Relaxed structures: Rb2SnCl6

A uniaxial stress strained Rb2SnCl6 along [110]. Positive strain is tensile. The atoms and the rest of the lattice relaxed, so that the only stress is the imposed one.

Rb2SnCl6 (Fm-3m), relaxed in AM05 (SIESTA):
{"group": "Fm-3m", "cell": {"a": 10.308}, "sites": [["Cl", "24e", 0, 0, 0.24], ["Rb", "8c", 0.25, 0.25, 0.25], ["Sn", "4a", 0, 0, 0]]}

Rb2SnCl6 (Fm-3m), -3% uniaxial strain along [110], relaxed in PBEsol (our DFT code):
{"group": "Immm", "cell": {"a": 6.93, "b": 7.163, "c": 10.235}, "sites": [["Cl", "4i", 0, 0, 0.2396], ["Cl", "8n", 0.2478, 0.2419, 0], ["Rb", "4j", 0, 0.5, 0.2472], ["Sn", "2a", 0, 0, 0]]}

Rb2SnCl6 (Fm-3m), -3% uniaxial strain along [110], relaxed in r2SCAN (our DFT code):
{"group": "Immm", "cell": {"a": 6.982, "b": 7.212, "c": 10.317}, "sites": [["Cl", "4i", 0, 0, 0.238], ["Cl", "8n", 0.2461, 0.2405, 0], ["Rb", "4j", 0, 0.5, 0.2473], ["Sn", "2a", 0, 0, 0]]}

Rb2SnCl6 (Fm-3m), -3% uniaxial strain along [110], relaxed in AM05 (SIESTA):
{"group": "Immm", "cell": {"a": 7.072, "b": 7.32, "c": 10.449}, "sites": [["Cl", "4i", 0, 0, 0.2374], ["Cl", "8n", 0.2458, 0.2395, 0], ["Rb", "4j", 0, 0.5, 0.2472], ["Sn", "2a", 0, 0, 0]]}

Rb2SnCl6 (Fm-3m), -1.5% uniaxial strain along [110], relaxed in PBEsol (our DFT code):
{"group": "Immm", "cell": {"a": 7.037, "b": 7.153, "c": 10.17}, "sites": [["Cl", "4i", 0, 0, 0.2408], ["Cl", "8n", 0.245, 0.242, 0], ["Rb", "4j", 0, 0.5, 0.2487], ["Sn", "2a", 0, 0, 0]]}

Rb2SnCl6 (Fm-3m), -1.5% uniaxial strain along [110], relaxed in r2SCAN (our DFT code):
{"group": "Immm", "cell": {"a": 7.09, "b": 7.204, "c": 10.248}, "sites": [["Cl", "4i", 0, 0, 0.2392], ["Cl", "8n", 0.2433, 0.2405, 0], ["Rb", "4j", 0, 0.5, 0.2486], ["Sn", "2a", 0, 0, 0]]}

Rb2SnCl6 (Fm-3m), -1.5% uniaxial strain along [110], relaxed in AM05 (SIESTA):
{"group": "Immm", "cell": {"a": 7.181, "b": 7.306, "c": 10.384}, "sites": [["Cl", "4i", 0, 0, 0.2386], ["Cl", "8n", 0.2429, 0.2397, 0], ["Rb", "4j", 0, 0.5, 0.2487], ["Sn", "2a", 0, 0, 0]]}

Rb2SnCl6 (Fm-3m), +1.5% uniaxial strain along [110], relaxed in PBEsol (our DFT code):
{"group": "Immm", "cell": {"a": 7.136, "b": 7.251, "c": 10.038}, "sites": [["Cl", "4i", 0, 0, 0.2434], ["Cl", "8n", 0.2422, 0.2391, 0], ["Rb", "4j", 0, 0.5, 0.2488], ["Sn", "2a", 0, 0, 0]]}

Rb2SnCl6 (Fm-3m), +1.5% uniaxial strain along [110], relaxed in r2SCAN (our DFT code):
{"group": "Immm", "cell": {"a": 7.191, "b": 7.306, "c": 10.109}, "sites": [["Cl", "4i", 0, 0, 0.2419], ["Cl", "8n", 0.2406, 0.2376, 0], ["Rb", "4j", 0, 0.5, 0.2488], ["Sn", "2a", 0, 0, 0]]}

Rb2SnCl6 (Fm-3m), +1.5% uniaxial strain along [110], relaxed in AM05 (SIESTA):
{"group": "Immm", "cell": {"a": 7.28, "b": 7.4, "c": 10.247}, "sites": [["Cl", "4i", 0, 0, 0.2413], ["Cl", "8n", 0.2402, 0.237, 0], ["Rb", "4j", 0, 0.5, 0.2492], ["Sn", "2a", 0, 0, 0]]}

Rb2SnCl6 (Fm-3m), +3% uniaxial strain along [110], relaxed in PBEsol (our DFT code):
{"group": "Immm", "cell": {"a": 7.127, "b": 7.358, "c": 9.968}, "sites": [["Cl", "4i", 0, 0, 0.2448], ["Cl", "8n", 0.2423, 0.2361, 0], ["Rb", "4j", 0, 0.5, 0.2479], ["Sn", "2a", 0, 0, 0]]}

Rb2SnCl6 (Fm-3m), +3% uniaxial strain along [110], relaxed in r2SCAN (our DFT code):
{"group": "Immm", "cell": {"a": 7.185, "b": 7.414, "c": 10.038}, "sites": [["Cl", "4i", 0, 0, 0.2433], ["Cl", "8n", 0.2407, 0.2346, 0], ["Rb", "4j", 0, 0.5, 0.2476], ["Sn", "2a", 0, 0, 0]]}

Rb2SnCl6 (Fm-3m), +3% uniaxial strain along [110], relaxed in AM05 (SIESTA):
{"group": "Immm", "cell": {"a": 7.27, "b": 7.509, "c": 10.186}, "sites": [["Cl", "4i", 0, 0, 0.2425], ["Cl", "8n", 0.2404, 0.234, 0], ["Rb", "4j", 0, 0.5, 0.248], ["Sn", "2a", 0, 0, 0]]}

Rb2SnCl6 (Fm-3m), +3% uniaxial strain along [110], other dimensions held, relaxed in PBEsol (our DFT code):
{"group": "Immm", "cell": {"a": 7.144, "b": 7.358, "c": 10.103}, "sites": [["Cl", "4i", 0, 0, 0.242], ["Cl", "8n", 0.2418, 0.236, 0], ["Rb", "4j", 0, 0.5, 0.2481], ["Sn", "2a", 0, 0, 0]]}

Rb2SnCl6 (Fm-3m), +3% uniaxial strain along [110], other dimensions held, relaxed in r2SCAN (our DFT code):
{"group": "Immm", "cell": {"a": 7.198, "b": 7.414, "c": 10.179}, "sites": [["Cl", "4i", 0, 0, 0.2404], ["Cl", "8n", 0.2403, 0.2346, 0], ["Rb", "4j", 0, 0.5, 0.2479], ["Sn", "2a", 0, 0, 0]]}

Rb2SnCl6 (Fm-3m), +3% uniaxial strain along [110], other dimensions held, relaxed in AM05 (SIESTA):
{"group": "Immm", "cell": {"a": 7.29, "b": 7.509, "c": 10.31}, "sites": [["Cl", "4i", 0, 0, 0.2399], ["Cl", "8n", 0.2399, 0.2339, 0], ["Rb", "4j", 0, 0.5, 0.2494], ["Sn", "2a", 0, 0, 0]]}
